Relaxed structures: TeO2

In TeO2, one Te atom in 16 was replaced by Fe, Ag or Cd. All runs used one cell of 48 atoms, in which the atoms and the lattice relaxed.

TeO2 (P41212), relaxed in r2SCAN+rVV10:
{"group": "P4_12_12", "cell": {"a": 4.787, "c": 7.631}, "sites": [["O", "8b", 0.137, 0.7409, 0.5642], ["Te", "4a", 0.0239, 0.9761, 0.75]]}

Fe substituting for Te in TeO2 (P41212), 1 in 16, spin-polarized, relaxed in r2SCAN:
{"group": "C2", "cell": {"a": 13.562, "b": 13.707, "c": 10.069, "beta": 130.22}, "sites": [["Fe", "2a", 0, 0.9502, 0], ["O", "4c", 0.051, 0.8515, 0.6838], ["O", "4c", 0.0601, 0.35, 0.684], ["O", "4c", 0.0627, 0.5319, 0.4279], ["O", "4c", 0.0694, 0.0341, 0.4339], ["O", "4c", 0.0998, 0.9832, 0.9411], ["O", "4c", 0.1161, 0.3988, 0.1853], ["O", "4c", 0.1257, 0.4707, 0.9417], ["O", "4c", 0.1265, 0.897, 0.2014], ["O", "4c", 0.1272, 0.2206, 0.0579], ["O", "4c", 0.1296, 0.1507, 0.8133], ["O", "4c", 0.131, 0.7231, 0.0639], ["O", "4c", 0.1326, 0.65, 0.815], ["O", "4c", 0.1816, 0.2771, 0.5613], ["O", "4c", 0.1861, 0.7841, 0.5765], ["O", "4c", 0.1913, 0.5982, 0.3136], ["O", "4c", 0.1979, 0.1012, 0.3196], ["Te", "2a", 0, 0.484, 0], ["Te", "2b", 0, 0.2634, 0.5], ["Te", "2b", 0, 0.767, 0.5], ["Te", "4c", 0.1021, 0.0008, 0.7551], ["Te", "4c", 0.1128, 0.4999, 0.748], ["Te", "4c", 0.139, 0.2473, 0.2514], ["Te", "4c", 0.1422, 0.7478, 0.2574], ["Te", "4c", 0.2483, 0.5142, 0.5002], ["Te", "4c", 0.2486, 0.2354, 0.0004]]}

Fe substituting for Te in TeO2 (P41212), 1 in 16, spin-polarized, relaxed in PBEsol:
{"group": "C2", "cell": {"a": 13.538, "b": 13.669, "c": 9.918, "beta": 131.28}, "sites": [["Fe", "2a", 0, 0.9547, 0], ["O", "4c", 0.0606, 0.8485, 0.6932], ["O", "4c", 0.0648, 0.5285, 0.4388], ["O", "4c", 0.0687, 0.348, 0.6927], ["O", "4c", 0.0732, 0.0296, 0.4461], ["O", "4c", 0.1047, 0.9836, 0.9476], ["O", "4c", 0.118, 0.4012, 0.1942], ["O", "4c", 0.1224, 0.2248, 0.051], ["O", "4c", 0.1257, 0.7277, 0.0567], ["O", "4c", 0.1278, 0.1523, 0.806], ["O", "4c", 0.1279, 0.9018, 0.2099], ["O", "4c", 0.1305, 0.6524, 0.806], ["O", "4c", 0.1316, 0.4743, 0.9491], ["O", "4c", 0.1798, 0.2741, 0.5529], ["O", "4c", 0.181, 0.5977, 0.3052], ["O", "4c", 0.1835, 0.7796, 0.5648], ["O", "4c", 0.1878, 0.0987, 0.3088], ["Te", "2a", 0, 0.4884, 0], ["Te", "2b", 0, 0.2589, 0.5], ["Te", "2b", 0, 0.7611, 0.5], ["Te", "4c", 0.1058, 0, 0.7547], ["Te", "4c", 0.1179, 0.5003, 0.748], ["Te", "4c", 0.1338, 0.2467, 0.2511], ["Te", "4c", 0.1368, 0.7481, 0.2569], ["Te", "4c", 0.2485, 0.2405, 0.0003], ["Te", "4c", 0.2486, 0.5099, 0.5011]]}

Fe substituting for Te in TeO2 (P41212), 1 in 16, spin-polarized, relaxed in r2SCAN+rVV10:
{"group": "C2", "cell": {"a": 13.404, "b": 13.534, "c": 9.951, "beta": 130.11}, "sites": [["Fe", "2a", 0, 0.9533, 0], ["O", "4c", 0.0513, 0.8502, 0.6853], ["O", "4c", 0.0602, 0.349, 0.6855], ["O", "4c", 0.0625, 0.5324, 0.4287], ["O", "4c", 0.0689, 0.0339, 0.4355], ["O", "4c", 0.1033, 0.9841, 0.9435], ["O", "4c", 0.1161, 0.3997, 0.187], ["O", "4c", 0.1244, 0.2205, 0.0548], ["O", "4c", 0.1262, 0.8986, 0.2037], ["O", "4c", 0.128, 0.724, 0.0607], ["O", "4c", 0.1286, 0.4714, 0.9444], ["O", "4c", 0.1302, 0.1521, 0.8109], ["O", "4c", 0.1324, 0.6515, 0.8129], ["O", "4c", 0.1823, 0.2774, 0.5609], ["O", "4c", 0.1868, 0.7833, 0.576], ["O", "4c", 0.1916, 0.5971, 0.3122], ["O", "4c", 0.1958, 0.0991, 0.3162], ["Te", "2a", 0, 0.4868, 0], ["Te", "2b", 0, 0.2604, 0.5], ["Te", "2b", 0, 0.7636, 0.5], ["Te", "4c", 0.1055, 0.0005, 0.7545], ["Te", "4c", 0.1155, 0.4999, 0.7477], ["Te", "4c", 0.1357, 0.2464, 0.2508], ["Te", "4c", 0.1391, 0.7473, 0.2573], ["Te", "4c", 0.2487, 0.2387, 0.0003], ["Te", "4c", 0.2491, 0.5108, 0.5005]]}

Ag substituting for Te in TeO2 (P41212), 1 in 16, spin-polarized, relaxed in r2SCAN:
{"group": "C2", "cell": {"a": 13.688, "b": 13.78, "c": 10.167, "beta": 131.72}, "sites": [["Ag", "2a", 0, 0.044, 0], ["O", "4c", 0.058, 0.2666, 0.9179], ["O", "4c", 0.0601, 0.5949, 0.1881], ["O", "4c", 0.0697, 0.7749, 0.9336], ["O", "4c", 0.114, 0.1529, 0.69], ["O", "4c", 0.1141, 0.0739, 0.2689], ["O", "4c", 0.1201, 0.7155, 0.4394], ["O", "4c", 0.123, 0.6515, 0.6898], ["O", "4c", 0.1238, 0.8887, 0.3141], ["O", "4c", 0.1261, 0.9817, 0.553], ["O", "4c", 0.1326, 0.2291, 0.4606], ["O", "4c", 0.1396, 0.3964, 0.3196], ["O", "4c", 0.1411, 0.4753, 0.5704], ["O", "4c", 0.1743, 0.0353, 0.0471], ["O", "4c", 0.183, 0.5336, 0.0694], ["O", "4c", 0.19, 0.3531, 0.8181], ["O", "4c", 0.1957, 0.8519, 0.8168], ["Te", "2a", 0, 0.5119, 0], ["Te", "2b", 0, 0.2392, 0.5], ["Te", "2b", 0, 0.7346, 0.5], ["Te", "4c", 0.1095, 0.7456, 0.2477], ["Te", "4c", 0.1238, 0.2565, 0.2707], ["Te", "4c", 0.139, 0.0024, 0.7498], ["Te", "4c", 0.1512, 0.5036, 0.7628], ["Te", "4c", 0.233, 0.987, 0.4725], ["Te", "4c", 0.2496, 0.2648, 0.0007]]}

Ag substituting for Te in TeO2 (P41212), 1 in 16, spin-polarized, relaxed in PBEsol:
{"group": "C2", "cell": {"a": 13.663, "b": 13.714, "c": 10.053, "beta": 132.61}, "sites": [["Ag", "2a", 0, 0.0455, 0], ["O", "4c", 0.062, 0.2605, 0.9285], ["O", "4c", 0.0713, 0.772, 0.9433], ["O", "4c", 0.0717, 0.5928, 0.1986], ["O", "4c", 0.1163, 0.0806, 0.2706], ["O", "4c", 0.1166, 0.1542, 0.6972], ["O", "4c", 0.1213, 0.9822, 0.549], ["O", "4c", 0.1224, 0.8947, 0.3039], ["O", "4c", 0.1239, 0.6545, 0.6955], ["O", "4c", 0.1255, 0.7217, 0.4462], ["O", "4c", 0.1327, 0.4781, 0.5586], ["O", "4c", 0.136, 0.2315, 0.4653], ["O", "4c", 0.1395, 0.3941, 0.3099], ["O", "4c", 0.1713, 0.0342, 0.0426], ["O", "4c", 0.1802, 0.5291, 0.0568], ["O", "4c", 0.1813, 0.351, 0.8094], ["O", "4c", 0.1862, 0.8492, 0.8087], ["Te", "2a", 0, 0.5077, 0], ["Te", "2b", 0, 0.2427, 0.5], ["Te", "2b", 0, 0.7415, 0.5], ["Te", "4c", 0.1147, 0.7491, 0.2477], ["Te", "4c", 0.1264, 0.2491, 0.2677], ["Te", "4c", 0.1346, 0.001, 0.7521], ["Te", "4c", 0.147, 0.504, 0.7596], ["Te", "4c", 0.2394, 0.9882, 0.4848], ["Te", "4c", 0.2485, 0.2594, 0.9989]]}

Ag substituting for Te in TeO2 (P41212), 1 in 16, spin-polarized, relaxed in r2SCAN+rVV10:
{"group": "C2", "cell": {"a": 13.514, "b": 13.558, "c": 10.069, "beta": 131.52}, "sites": [["Ag", "2a", 0, 0.0437, 0], ["O", "4c", 0.0572, 0.2617, 0.9179], ["O", "4c", 0.0608, 0.5937, 0.1897], ["O", "4c", 0.0689, 0.777, 0.9345], ["O", "4c", 0.1135, 0.1537, 0.6916], ["O", "4c", 0.115, 0.0782, 0.2702], ["O", "4c", 0.1217, 0.7167, 0.4403], ["O", "4c", 0.1234, 0.6535, 0.6907], ["O", "4c", 0.1243, 0.892, 0.3126], ["O", "4c", 0.1257, 0.9812, 0.5537], ["O", "4c", 0.1358, 0.2288, 0.4644], ["O", "4c", 0.1372, 0.476, 0.567], ["O", "4c", 0.1378, 0.3964, 0.3177], ["O", "4c", 0.1757, 0.0352, 0.047], ["O", "4c", 0.1832, 0.5344, 0.0677], ["O", "4c", 0.1878, 0.3513, 0.8154], ["O", "4c", 0.1983, 0.8506, 0.8184], ["Te", "2a", 0, 0.5087, 0], ["Te", "2b", 0, 0.2421, 0.5], ["Te", "2b", 0, 0.7387, 0.5], ["Te", "4c", 0.1124, 0.7473, 0.2469], ["Te", "4c", 0.1271, 0.2515, 0.271], ["Te", "4c", 0.1367, 0.0014, 0.7516], ["Te", "4c", 0.1471, 0.5034, 0.7617], ["Te", "4c", 0.2376, 0.9888, 0.4798], ["Te", "4c", 0.2488, 0.2606, 0.9994]]}

Cd substituting for Te in TeO2 (P41212), 1 in 16, relaxed in r2SCAN:
{"group": "C2", "cell": {"a": 13.851, "b": 13.726, "c": 10.128, "beta": 132.28}, "sites": [["Cd", "2a", 0, 0.0078, 0], ["O", "4c", 0.0616, 0.6001, 0.1889], ["O", "4c", 0.0618, 0.2578, 0.9223], ["O", "4c", 0.0716, 0.7795, 0.9393], ["O", "4c", 0.1123, 0.1515, 0.6927], ["O", "4c", 0.1156, 0.9055, 0.2843], ["O", "4c", 0.1201, 0.6522, 0.6893], ["O", "4c", 0.1228, 0.7281, 0.4415], ["O", "4c", 0.124, 0.0968, 0.2659], ["O", "4c", 0.1249, 0.9824, 0.5485], ["O", "4c", 0.1332, 0.2294, 0.4652], ["O", "4c", 0.1394, 0.4747, 0.5707], ["O", "4c", 0.1499, 0.3946, 0.3306], ["O", "4c", 0.1785, 0.3487, 0.81], ["O", "4c", 0.1801, 0.0241, 0.0464], ["O", "4c", 0.1807, 0.5335, 0.0695], ["O", "4c", 0.1987, 0.8498, 0.8189], ["Te", "2a", 0, 0.5146, 0], ["Te", "2b", 0, 0.239, 0.5], ["Te", "2b", 0, 0.7377, 0.5], ["Te", "4c", 0.1069, 0.751, 0.2422], ["Te", "4c", 0.1212, 0.2419, 0.2691], ["Te", "4c", 0.1412, 0.0005, 0.7499], ["Te", "4c", 0.1449, 0.5, 0.7608], ["Te", "4c", 0.2402, 0.9874, 0.4801], ["Te", "4c", 0.2444, 0.2608, 0.9983]]}

Cd substituting for Te in TeO2 (P41212), 1 in 16, relaxed in PBEsol:
{"group": "C2", "cell": {"a": 13.849, "b": 13.77, "c": 9.988, "beta": 133.14}, "sites": [["Cd", "2a", 0, 0.0072, 0], ["O", "4c", 0.0661, 0.2559, 0.9344], ["O", "4c", 0.0729, 0.7742, 0.9474], ["O", "4c", 0.0736, 0.5975, 0.2], ["O", "4c", 0.1154, 0.153, 0.7002], ["O", "4c", 0.1155, 0.9061, 0.2783], ["O", "4c", 0.1208, 0.6536, 0.6967], ["O", "4c", 0.1224, 0.9848, 0.5445], ["O", "4c", 0.1271, 0.0969, 0.2693], ["O", "4c", 0.1286, 0.7318, 0.4497], ["O", "4c", 0.1334, 0.4772, 0.5622], ["O", "4c", 0.1352, 0.2337, 0.4673], ["O", "4c", 0.1461, 0.3954, 0.3185], ["O", "4c", 0.172, 0.3478, 0.8035], ["O", "4c", 0.1769, 0.529, 0.0557], ["O", "4c", 0.1779, 0.0223, 0.0387], ["O", "4c", 0.1877, 0.8482, 0.8086], ["Te", "2a", 0, 0.5105, 0], ["Te", "2b", 0, 0.2423, 0.5], ["Te", "2b", 0, 0.7416, 0.5], ["Te", "4c", 0.1122, 0.7517, 0.2428], ["Te", "4c", 0.1237, 0.2435, 0.266], ["Te", "4c", 0.138, 0.0001, 0.7525], ["Te", "4c", 0.1409, 0.5002, 0.7598], ["Te", "4c", 0.2418, 0.9894, 0.4836], ["Te", "4c", 0.2446, 0.2569, 0.9983]]}

Cd substituting for Te in TeO2 (P41212), 1 in 16, relaxed in r2SCAN+rVV10:
{"group": "C2", "cell": {"a": 13.66, "b": 13.567, "c": 10.005, "beta": 131.92}, "sites": [["Cd", "2a", 0, 0.0014, 0], ["O", "4c", 0.0605, 0.5982, 0.1899], ["O", "4c", 0.0615, 0.2586, 0.9232], ["O", "4c", 0.0694, 0.7805, 0.9382], ["O", "4c", 0.1125, 0.1529, 0.6935], ["O", "4c", 0.118, 0.9047, 0.2858], ["O", "4c", 0.1199, 0.6534, 0.6908], ["O", "4c", 0.1231, 0.095, 0.2658], ["O", "4c", 0.1231, 0.9824, 0.547], ["O", "4c", 0.1257, 0.7272, 0.4444], ["O", "4c", 0.1348, 0.23, 0.4656], ["O", "4c", 0.136, 0.4757, 0.5677], ["O", "4c", 0.1482, 0.3958, 0.3265], ["O", "4c", 0.1804, 0.3481, 0.8096], ["O", "4c", 0.181, 0.0255, 0.0462], ["O", "4c", 0.1815, 0.5343, 0.0698], ["O", "4c", 0.1988, 0.8492, 0.8181], ["Te", "2a", 0, 0.511, 0], ["Te", "2b", 0, 0.2423, 0.5], ["Te", "2b", 0, 0.7406, 0.5], ["Te", "4c", 0.1109, 0.7498, 0.2428], ["Te", "4c", 0.1235, 0.2425, 0.2673], ["Te", "4c", 0.1383, 0.0005, 0.7508], ["Te", "4c", 0.1419, 0.5003, 0.7611], ["Te", "4c", 0.241, 0.9896, 0.4814], ["Te", "4c", 0.2451, 0.2582, 0.9983]]}
